Relaxed structures: Ga2B4As3Sb3

Biaxial strain was applied to Ga2B4As3Sb3 in the (0001) plane. Positive strain is tensile. Indices refer to the conventional cell of the ordered crystal (P3m1). The atoms and the rest of the lattice relaxed, so that the only stress is the imposed one.

Ga2B4As3Sb3 (P3m1), -1% biaxial strain in the (0001) plane, relaxed in r2SCAN:
{"group": "P3m1", "cell": {"a": 3.716, "c": 18.614}, "sites": [["As", "1a", 0, 0, 0.9887], ["As", "1b", "1/3", "2/3", 0.6608], ["As", "1c", "2/3", "1/3", 0.8071], ["B", "1a", 0, 0, 0.3867], ["B", "1b", "1/3", "2/3", 0.5496], ["B", "1c", "2/3", "1/3", 0.224], ["B", "1c", "2/3", "1/3", 0.696], ["Ga", "1a", 0, 0, 0.8586], ["Ga", "1b", "1/3", "2/3", 0.0408], ["Sb", "1a", 0, 0, 0.5088], ["Sb", "1b", "1/3", "2/3", 0.1828], ["Sb", "1c", "2/3", "1/3", 0.3462]]}

Ga2B4As3Sb3 (P3m1), -1% biaxial strain in the (0001) plane, relaxed in PBEsol:
{"group": "P3m1", "cell": {"a": 3.698, "c": 18.567}, "sites": [["As", "1a", 0, 0, 0.9887], ["As", "1b", "1/3", "2/3", 0.6604], ["As", "1c", "2/3", "1/3", 0.8062], ["B", "1a", 0, 0, 0.3868], ["B", "1b", "1/3", "2/3", 0.5493], ["B", "1c", "2/3", "1/3", 0.2245], ["B", "1c", "2/3", "1/3", 0.695], ["Ga", "1a", 0, 0, 0.8586], ["Ga", "1b", "1/3", "2/3", 0.0417], ["Sb", "1a", 0, 0, 0.5086], ["Sb", "1b", "1/3", "2/3", 0.1836], ["Sb", "1c", "2/3", "1/3", 0.3464]]}

Ga2B4As3Sb3 (P3m1), -1% biaxial strain in the (0001) plane, relaxed in HSE06:
{"group": "P3m1", "cell": {"a": 3.706, "c": 18.606}, "sites": [["As", "1a", 0, 0, 0.9888], ["As", "1b", "1/3", "2/3", 0.6602], ["As", "1c", "2/3", "1/3", 0.8061], ["B", "1a", 0, 0, 0.3868], ["B", "1b", "1/3", "2/3", 0.5491], ["B", "1c", "2/3", "1/3", 0.2247], ["B", "1c", "2/3", "1/3", 0.695], ["Ga", "1a", 0, 0, 0.8584], ["Ga", "1b", "1/3", "2/3", 0.0418], ["Sb", "1a", 0, 0, 0.5085], ["Sb", "1b", "1/3", "2/3", 0.184], ["Sb", "1c", "2/3", "1/3", 0.3466]]}

Ga2B4As3Sb3 (P3m1), +1% biaxial strain in the (0001) plane, relaxed in r2SCAN:
{"group": "P3m1", "cell": {"a": 3.791, "c": 18.498}, "sites": [["As", "1a", 0, 0, 0.9894], ["As", "1b", "1/3", "2/3", 0.6612], ["As", "1c", "2/3", "1/3", 0.8084], ["B", "1a", 0, 0, 0.3861], ["B", "1b", "1/3", "2/3", 0.5493], ["B", "1c", "2/3", "1/3", 0.2231], ["B", "1c", "2/3", "1/3", 0.6965], ["Ga", "1a", 0, 0, 0.8581], ["Ga", "1b", "1/3", "2/3", 0.0397], ["Sb", "1a", 0, 0, 0.5092], ["Sb", "1b", "1/3", "2/3", 0.1828], ["Sb", "1c", "2/3", "1/3", 0.3463]]}

Ga2B4As3Sb3 (P3m1), +1% biaxial strain in the (0001) plane, relaxed in PBEsol:
{"group": "P3m1", "cell": {"a": 3.773, "c": 18.439}, "sites": [["As", "1a", 0, 0, 0.9895], ["As", "1b", "1/3", "2/3", 0.6609], ["As", "1c", "2/3", "1/3", 0.8075], ["B", "1a", 0, 0, 0.3862], ["B", "1b", "1/3", "2/3", 0.5489], ["B", "1c", "2/3", "1/3", 0.2237], ["B", "1c", "2/3", "1/3", 0.6956], ["Ga", "1a", 0, 0, 0.858], ["Ga", "1b", "1/3", "2/3", 0.0406], ["Sb", "1a", 0, 0, 0.509], ["Sb", "1b", "1/3", "2/3", 0.1836], ["Sb", "1c", "2/3", "1/3", 0.3466]]}

Ga2B4As3Sb3 (P3m1), +1% biaxial strain in the (0001) plane, relaxed in HSE06:
{"group": "P3m1", "cell": {"a": 3.781, "c": 18.487}, "sites": [["As", "1a", 0, 0, 0.9896], ["As", "1b", "1/3", "2/3", 0.6606], ["As", "1c", "2/3", "1/3", 0.8074], ["B", "1a", 0, 0, 0.3862], ["B", "1b", "1/3", "2/3", 0.5488], ["B", "1c", "2/3", "1/3", 0.2239], ["B", "1c", "2/3", "1/3", 0.6955], ["Ga", "1a", 0, 0, 0.8579], ["Ga", "1b", "1/3", "2/3", 0.0406], ["Sb", "1a", 0, 0, 0.5089], ["Sb", "1b", "1/3", "2/3", 0.1839], ["Sb", "1c", "2/3", "1/3", 0.3467]]}

Ga2B4As3Sb3 (P3m1), +2% biaxial strain in the (0001) plane, relaxed in r2SCAN:
{"group": "P3m1", "cell": {"a": 3.829, "c": 18.443}, "sites": [["As", "1a", 0, 0, 0.9898], ["As", "1b", "1/3", "2/3", 0.6614], ["As", "1c", "2/3", "1/3", 0.8089], ["B", "1a", 0, 0, 0.3858], ["B", "1b", "1/3", "2/3", 0.5492], ["B", "1c", "2/3", "1/3", 0.2228], ["B", "1c", "2/3", "1/3", 0.6968], ["Ga", "1a", 0, 0, 0.8578], ["Ga", "1b", "1/3", "2/3", 0.0391], ["Sb", "1a", 0, 0, 0.5093], ["Sb", "1b", "1/3", "2/3", 0.1827], ["Sb", "1c", "2/3", "1/3", 0.3463]]}

Ga2B4As3Sb3 (P3m1), +2% biaxial strain in the (0001) plane, relaxed in PBEsol:
{"group": "P3m1", "cell": {"a": 3.81, "c": 18.376}, "sites": [["As", "1a", 0, 0, 0.9899], ["As", "1b", "1/3", "2/3", 0.6612], ["As", "1c", "2/3", "1/3", 0.808], ["B", "1a", 0, 0, 0.3859], ["B", "1b", "1/3", "2/3", 0.5488], ["B", "1c", "2/3", "1/3", 0.2233], ["B", "1c", "2/3", "1/3", 0.6957], ["Ga", "1a", 0, 0, 0.8577], ["Ga", "1b", "1/3", "2/3", 0.04], ["Sb", "1a", 0, 0, 0.5093], ["Sb", "1b", "1/3", "2/3", 0.1836], ["Sb", "1c", "2/3", "1/3", 0.3467]]}

Ga2B4As3Sb3 (P3m1), +2% biaxial strain in the (0001) plane, relaxed in HSE06:
{"group": "P3m1", "cell": {"a": 3.818, "c": 18.431}, "sites": [["As", "1a", 0, 0, 0.9899], ["As", "1b", "1/3", "2/3", 0.6609], ["As", "1c", "2/3", "1/3", 0.808], ["B", "1a", 0, 0, 0.3859], ["B", "1b", "1/3", "2/3", 0.5486], ["B", "1c", "2/3", "1/3", 0.2235], ["B", "1c", "2/3", "1/3", 0.6958], ["Ga", "1a", 0, 0, 0.8576], ["Ga", "1b", "1/3", "2/3", 0.04], ["Sb", "1a", 0, 0, 0.5091], ["Sb", "1b", "1/3", "2/3", 0.1839], ["Sb", "1c", "2/3", "1/3", 0.3467]]}

Ga2B4As3Sb3 (P3m1), +2% biaxial strain in the (0001) plane, other dimensions held, relaxed in r2SCAN:
{"group": "P3m1", "cell": {"a": 3.829, "c": 18.556}, "sites": [["As", "1a", 0, 0, 0.9896], ["As", "1b", "1/3", "2/3", 0.6612], ["As", "1c", "2/3", "1/3", 0.8086], ["B", "1a", 0, 0, 0.386], ["B", "1b", "1/3", "2/3", 0.5493], ["B", "1c", "2/3", "1/3", 0.2231], ["B", "1c", "2/3", "1/3", 0.6968], ["Ga", "1a", 0, 0, 0.8578], ["Ga", "1b", "1/3", "2/3", 0.0392], ["Sb", "1a", 0, 0, 0.5093], ["Sb", "1b", "1/3", "2/3", 0.1828], ["Sb", "1c", "2/3", "1/3", 0.3463]]}

Ga2B4As3Sb3 (P3m1), +2% biaxial strain in the (0001) plane, other dimensions held, relaxed in PBEsol:
{"group": "P3m1", "cell": {"a": 3.81, "c": 18.502}, "sites": [["As", "1a", 0, 0, 0.9897], ["As", "1b", "1/3", "2/3", 0.661], ["As", "1c", "2/3", "1/3", 0.8076], ["B", "1a", 0, 0, 0.3861], ["B", "1b", "1/3", "2/3", 0.5489], ["B", "1c", "2/3", "1/3", 0.2236], ["B", "1c", "2/3", "1/3", 0.6957], ["Ga", "1a", 0, 0, 0.8577], ["Ga", "1b", "1/3", "2/3", 0.0401], ["Sb", "1a", 0, 0, 0.5092], ["Sb", "1b", "1/3", "2/3", 0.1837], ["Sb", "1c", "2/3", "1/3", 0.3467]]}

Ga2B4As3Sb3 (P3m1), +2% biaxial strain in the (0001) plane, other dimensions held, relaxed in HSE06:
{"group": "P3m1", "cell": {"a": 3.818, "c": 18.545}, "sites": [["As", "1a", 0, 0, 0.9897], ["As", "1b", "1/3", "2/3", 0.6607], ["As", "1c", "2/3", "1/3", 0.8077], ["B", "1a", 0, 0, 0.3862], ["B", "1b", "1/3", "2/3", 0.5488], ["B", "1c", "2/3", "1/3", 0.2238], ["B", "1c", "2/3", "1/3", 0.6958], ["Ga", "1a", 0, 0, 0.8575], ["Ga", "1b", "1/3", "2/3", 0.0401], ["Sb", "1a", 0, 0, 0.509], ["Sb", "1b", "1/3", "2/3", 0.184], ["Sb", "1c", "2/3", "1/3", 0.3467]]}
